Crystal record: Hg2Re2O7 (Fd-3m)

This crystal was derived from Cd2Re2O7 (Fd-3m) by replacing Cd by Hg.

VASP relaxed the cell in PBEsol, with PBE PAW potentials (O, Re, Hg), a 520 eV cutoff, Gaussian smearing of 0.1 eV. A copy was also relaxed with the machine-learned potential PET-OMat-S.

Computing times, on virtual CPUs of a shared server
Method | k-points | One run
PBEsol (VASP) | 5×5×5 | 4.9 min on 12 CPUs
PET-OMat-S | n/a | under 1 s on 1 CPU
One run is the wall time to compute the 22-atom cell from scratch, at fixed geometry with those k-points, plus any analysis of its bands, orbitals and charges, which differs between methods.

The density of states is a broadened average over interpolated bands, and can be 20% or more from the value at the Fermi level itself. PBEsol often misses the gap of magnetic compounds like this one. The spins were started parallel, and another order may lie lower.

The crystal is cubic, Fd-3m (No. 227, origin choice 1), with a = 10.368 Å. Its sites are O 8b (0, 0, 1/2), 48f (0, 0, 0.1849); Hg 16d (0.1250, 0.1250, 0.6250); Re 16c (0.1250, 0.1250, 0.1250).

At 0 K, PET-OMat-S finds no imaginary vibration at the zone centre.

Property | PBEsol | PET-OMat-S
Formation energy (eV/atom) | −1.127 | n/a
Spin moment per atom (μB) | 0.09 | n/a
Volume per atom (Å³) | 12.66 | 13.11
Bulk modulus (GPa) | n/a | 173
Density of states within 0.4 eV of E_F (states/eV per atom) | 0.58 | n/a

It has no band gap in PBEsol, and the states at the Fermi level are mainly Re d and O p.